Relaxed structures: ScSbSeTe2

Sheets with different numbers of (0001) layers were taken from layered ScSbSeTe2, stacked as in the bulk. Indices refer to the conventional cell of the ordered crystal (R3m). Each sheet stands free in vacuum, and its atoms and in-plane lattice relaxed.

A sheet of ScSbSeTe2 (R3m), 1 layer, relaxed in PBE+D3(BJ) (VASP):
5
Lattice="4.0705 0 0 -2.0353 3.5252 0 0 0 19.9956" pbc="T T F"
Te 0 2.35 6.554
Sb 0 0 8.326
Se 2.035 1.175 10.232
Sc 0 2.35 11.86
Te 0 0 13.445

A sheet of ScSbSeTe2 (R3m), 2 layers, relaxed in PBE+D3(BJ) (VASP):
10
Lattice="4.0647 0 0 -2.0323 3.5201 0 0 0 29.7301" pbc="T T F"
Te 0 2.347 6.485
Sb 0 0 8.252
Se 2.032 1.173 10.178
Sc 0 2.347 11.775
Te 0 0 13.38
Te 2.032 1.173 16.349
Sb 0 2.347 18.119
Se 0 0 20.05
Sc 2.032 1.173 21.66
Te 0 2.347 23.258
